Relaxed structures: Y2RuFe3

In Y2RuFe3, one Y atom in 12 was replaced by Zr or Hf. All runs used one cell of 36 atoms, in which the atoms and the lattice relaxed.

Zr substituting for Y in Y2RuFe3 (P63/mmc), 1 in 12, spin-polarized, relaxed in PBEsol:
{"group": "P31m", "cell": {"a": 8.7, "c": 8.532}, "sites": [["Fe", "3c", 0, 0.4995, 0.751], ["Fe", "3c", 0, 0.8373, 0.2459], ["Fe", "6d", 0.1608, 0.3274, 0.7521], ["Fe", "6d", 0.1689, 0.6676, 0.2496], ["Ru", "3c", 0, 0.6672, 0.4998], ["Ru", "3c", 0, 0.6735, 0.9998], ["Y", "1a", 0, 0, 0.5627], ["Y", "2b", "1/3", "2/3", 0.5653], ["Y", "2b", "1/3", "2/3", 0.9352], ["Y", "3c", 0, 0.3334, 0.4363], ["Y", "3c", 0, 0.3352, 0.0639], ["Zr", "1a", 0, 0, 0.9361]]}

Hf substituting for Y in Y2RuFe3 (P63/mmc), 1 in 12, spin-polarized, relaxed in PBEsol:
{"group": "P31m", "cell": {"a": 8.694, "c": 8.529}, "sites": [["Fe", "3c", 0, 0.4999, 0.7509], ["Fe", "3c", 0, 0.8378, 0.2448], ["Fe", "6d", 0.1598, 0.326, 0.7527], ["Fe", "6d", 0.1691, 0.6679, 0.2497], ["Hf", "1a", 0, 0, 0.936], ["Ru", "3c", 0, 0.6675, 0.4996], ["Ru", "3c", 0, 0.6752, 0.9996], ["Y", "1a", 0, 0, 0.5625], ["Y", "2b", "1/3", "2/3", 0.5657], ["Y", "2b", "1/3", "2/3", 0.935], ["Y", "3c", 0, 0.3335, 0.4362], ["Y", "3c", 0, 0.3359, 0.0639]]}
